Relaxed structures: HNiS2

In HNiS2, every S atom was replaced by O, Se or Te. Each began in the structure of HNiS2, and the atoms and the lattice relaxed within its symmetry.

HNiS2 (Pmn21), relaxed in r2SCAN+rVV10 (VASP):
{"group": "Pmn2_1", "cell": {"a": 3.289, "b": 7.207, "c": 4.841}, "sites": [["H", "2a", 0, 0.6081, 0.7552], ["Ni", "2a", 0, 0.1201, 0.0058], ["S", "2a", 0, 0.0883, 0.5036], ["S", "2a", 0, 0.668, 0.4908]]}

HNiO2 (Pmn21), unstable to distortion according to a learned potential, relaxed in r2SCAN+rVV10 (VASP):
{"group": "Pmn2_1", "cell": {"a": 2.773, "b": 5.713, "c": 4.055}, "sites": [["H", "2a", 0, 0.5519, 0.7122], ["Ni", "2a", 0, 0.1342, 0.0192], ["O", "2a", 0, 0.0873, 0.5166], ["O", "2a", 0, 0.6426, 0.5073]]}

HNiO2 (Pmn21), unstable to distortion according to a learned potential, relaxed in rev-vdW-DF2 (VASP):
{"group": "Pmn2_1", "cell": {"a": 2.816, "b": 5.837, "c": 4.026}, "sites": [["H", "2a", 0, 0.5536, 0.7145], ["Ni", "2a", 0, 0.1362, 0.019], ["O", "2a", 0, 0.0825, 0.516], ["O", "2a", 0, 0.6436, 0.506]]}

HNiSe2 (Pmn21), relaxed in rev-vdW-DF2 (VASP) (doubtful: two programs disagree under rev-vdW-DF2):
{"group": "Pmn2_1", "cell": {"a": 3.507, "b": 7.62, "c": 5.064}, "sites": [["H", "2a", 0, 0.6068, 0.7693], ["Ni", "2a", 0, 0.1238, 0.0023], ["Se", "2a", 0, 0.0862, 0.4985], ["Se", "2a", 0, 0.6642, 0.4854]]}

HNiTe2 (Pmn21), relaxed in rev-vdW-DF2 (VASP) (doubtful: two programs disagree under rev-vdW-DF2):
{"group": "Pmn2_1", "cell": {"a": 3.814, "b": 7.912, "c": 5.404}, "sites": [["H", "2a", 0, 0.6136, 0.7937], ["Ni", "2a", 0, 0.1295, 0.9904], ["Te", "2a", 0, 0.0862, 0.488], ["Te", "2a", 0, 0.6552, 0.4833]]}

HNiSe2 (Pmn21), held on the lattice of HNiS2, relaxed in r2SCAN+rVV10 (VASP):
{"group": "Pmn2_1", "cell": {"a": 3.289, "b": 7.208, "c": 4.841}, "sites": [["H", "2a", 0, 0.598, 0.7824], ["Ni", "2a", 0, 0.1294, 0.9949], ["Se", "2a", 0, 0.0992, 0.494], ["Se", "2a", 0, 0.6427, 0.4841]]}

HNiSe2 (Pmn21), held on the lattice of HNiS2, relaxed in rev-vdW-DF2 (VASP):
{"group": "Pmn2_1", "cell": {"a": 3.314, "b": 7.191, "c": 4.837}, "sites": [["H", "2a", 0, 0.6016, 0.7908], ["Ni", "2a", 0, 0.1334, 0.9904], ["Se", "2a", 0, 0.0987, 0.4899], ["Se", "2a", 0, 0.6369, 0.4843]]}
